Relaxed structures: Pt3Cu2Al3

One point defect at a time was put into Pt3Cu2Al3: Cu-on-Al antisite (next to 6 Al, 4 Cu and 2 Pt); Pt-on-Al antisite (next to 6 Al, 4 Cu and 2 Pt); H interstitial. The perfect cell has 32 atoms. Its lattice was held, and the atoms relaxed.

A neutral Cu-on-Al antisite (next to 6 Al, 4 Cu and 2 Pt) in Pt3Cu2Al3 (P4mm), 32-atom cell, relaxed in r2SCAN:
32
Lattice="0 7.8946 0 -7.8946 0 0 3.9473 3.9473 7.3316" pbc="T T T"
Cu -3.853 7.895 0.111
Cu -0.094 7.895 0.111
Cu -3.971 3.947 0.193
Cu 0.024 3.947 0.193
Cu -5.921 7.895 1.648
Al -3.99 1.898 1.908
Al 0.042 1.898 1.908
Al -1.974 3.947 1.882
Al -3.99 5.997 1.908
Al 0.042 5.997 1.908
Al -1.974 7.895 1.922
Al -5.921 3.947 1.956
Pt -5.921 1.967 3.437
Pt -1.974 1.979 3.415
Pt -5.921 5.927 3.437
Pt -1.974 5.915 3.415
Cu -3.913 3.947 3.743
Cu -0.034 3.947 3.743
Cu -3.993 7.895 3.749
Cu 0.046 7.895 3.749
Pt 1.974 3.947 5.487
Pt -1.974 3.947 5.604
Pt -3.938 5.93 5.572
Pt -0.009 5.93 5.572
Pt -1.974 7.895 5.578
Pt 1.974 7.895 5.622
Pt -3.938 9.859 5.572
Pt -0.009 9.859 5.572
Al -1.974 5.904 7.118
Al 1.974 5.882 7.077
Al -1.974 9.885 7.118
Al 1.974 9.907 7.077

A neutral Cu-on-Al antisite (next to 6 Al, 4 Cu and 2 Pt) in Pt3Cu2Al3 (P4mm), 32-atom cell, relaxed in PBEsol:
32
Lattice="0 7.8504 0 -7.8504 0 0 3.9252 3.9252 7.3437" pbc="T T T"
Cu -3.842 7.85 0.097
Cu -0.083 7.85 0.097
Cu -3.949 3.925 0.181
Cu 0.024 3.925 0.181
Cu -5.888 7.85 1.672
Al -3.973 1.881 1.918
Al 0.048 1.881 1.918
Al -1.963 3.925 1.896
Al -3.973 5.97 1.918
Al 0.048 5.97 1.918
Al -1.963 7.85 1.921
Al -5.888 3.925 1.964
Pt -1.963 1.963 3.438
Pt -1.963 5.888 3.438
Pt -5.888 1.953 3.468
Pt -5.888 5.897 3.468
Cu -3.898 3.925 3.748
Cu -0.027 3.925 3.748
Cu -3.969 7.85 3.758
Cu 0.044 7.85 3.758
Pt 1.963 3.925 5.494
Pt -1.963 3.925 5.582
Pt -3.916 5.896 5.569
Pt -0.01 5.896 5.569
Pt -1.963 7.85 5.58
Pt 1.963 7.85 5.618
Pt -3.916 9.804 5.569
Pt -0.01 9.804 5.569
Al -1.963 5.86 7.131
Al 1.963 5.854 7.093
Al -1.963 9.841 7.131
Al 1.963 9.847 7.093

A neutral Pt-on-Al antisite (next to 6 Al, 4 Cu and 2 Pt) in Pt3Cu2Al3 (P4mm), 32-atom cell, relaxed in r2SCAN:
32
Lattice="0 7.8946 0 -7.8946 0 0 3.9473 3.9473 7.3316" pbc="T T T"
Cu -3.772 7.895 0.063
Cu -0.176 7.895 0.063
Cu -3.983 3.947 0.209
Cu 0.036 3.947 0.209
Pt -5.921 7.895 1.548
Al -4.015 1.884 1.916
Al 0.067 1.884 1.916
Al -5.921 3.947 1.939
Al -1.974 3.947 1.894
Al -4.015 6.01 1.916
Al 0.067 6.01 1.916
Al -1.974 7.895 1.926
Pt -1.974 1.97 3.407
Pt -1.974 5.925 3.407
Pt -5.921 2.035 3.496
Pt -5.921 5.86 3.496
Cu -3.917 3.947 3.74
Cu -0.031 3.947 3.74
Cu -4.01 7.895 3.75
Cu 0.063 7.895 3.75
Pt -1.974 3.947 5.546
Pt 1.974 3.947 5.509
Pt -3.93 5.936 5.58
Pt -0.017 5.936 5.58
Pt -1.974 7.895 5.584
Pt 1.974 7.895 5.62
Pt -3.93 9.853 5.58
Pt -0.017 9.853 5.58
Al -1.974 5.873 7.117
Al 1.974 5.912 7.094
Al -1.974 9.916 7.117
Al 1.974 9.878 7.094

A neutral Pt-on-Al antisite (next to 6 Al, 4 Cu and 2 Pt) in Pt3Cu2Al3 (P4mm), 32-atom cell, relaxed in PBEsol:
32
Lattice="0 7.8504 0 -7.8504 0 0 3.9252 3.9252 7.3437" pbc="T T T"
Cu -3.769 7.85 0.051
Cu -0.156 7.85 0.051
Cu -3.957 3.925 0.194
Cu 0.031 3.925 0.194
Pt -5.888 7.85 1.585
Al -3.993 1.872 1.927
Al 0.068 1.872 1.927
Al -5.888 3.925 1.939
Al -1.963 3.925 1.912
Al -3.993 5.978 1.927
Al 0.068 5.978 1.927
Al -1.963 7.85 1.919
Pt -1.963 1.951 3.433
Pt -1.963 5.9 3.433
Pt -5.888 2.024 3.522
Pt -5.888 5.827 3.522
Cu -3.904 3.925 3.748
Cu -0.021 3.925 3.748
Cu -3.982 7.85 3.755
Cu 0.057 7.85 3.755
Pt -1.963 3.925 5.525
Pt 1.963 3.925 5.525
Pt -3.908 5.903 5.575
Pt -0.018 5.903 5.575
Pt -1.963 7.85 5.591
Pt 1.963 7.85 5.603
Pt -3.908 9.798 5.575
Pt -0.018 9.798 5.575
Al -1.963 5.823 7.132
Al 1.963 5.889 7.109
Al 1.963 9.812 7.109
Al -1.963 9.878 7.132

A neutral H interstitial in Pt3Cu2Al3 (P4mm), 32-atom cell, relaxed in r2SCAN:
{"group": "I4mm", "cell": {"a": 7.895, "c": 14.663}, "sites": [["Al", "8c", 0.2474, 0.2474, 0.4841], ["Al", "8d", 0, 0.2506, 0.6283], ["Al", "8d", 0, 0.2511, 0.129], ["Cu", "2a", 0, 0, 0.018], ["Cu", "2a", 0, 0, 0.2558], ["Cu", "2a", 0, 0, 0.5114], ["Cu", "2a", 0, 0, 0.7484], ["Cu", "4b", 0, 0.5, 0.0123], ["Cu", "4b", 0, 0.5, 0.2559], ["H", "2a", 0, 0, 0.8785], ["Pt", "8c", 0.2498, 0.2498, 0.2323], ["Pt", "8d", 0, 0.2501, 0.3791], ["Pt", "8d", 0, 0.2515, 0.8809]]}

A neutral H interstitial in Pt3Cu2Al3 (P4mm), 32-atom cell, relaxed in PBEsol:
{"group": "I4mm", "cell": {"a": 7.85, "c": 14.687}, "sites": [["Al", "8c", 0.2476, 0.2476, 0.4842], ["Al", "8d", 0, 0.2505, 0.6287], ["Al", "8d", 0, 0.251, 0.1295], ["Cu", "2a", 0, 0, 0.0172], ["Cu", "2a", 0, 0, 0.2558], ["Cu", "2a", 0, 0, 0.5104], ["Cu", "2a", 0, 0, 0.7491], ["Cu", "4b", 0, 0.5, 0.0115], ["Cu", "4b", 0, 0.5, 0.2558], ["H", "2a", 0, 0, 0.8792], ["Pt", "8c", 0.25, 0.25, 0.2338], ["Pt", "8d", 0, 0.2499, 0.3782], ["Pt", "8d", 0, 0.2519, 0.8799]]}
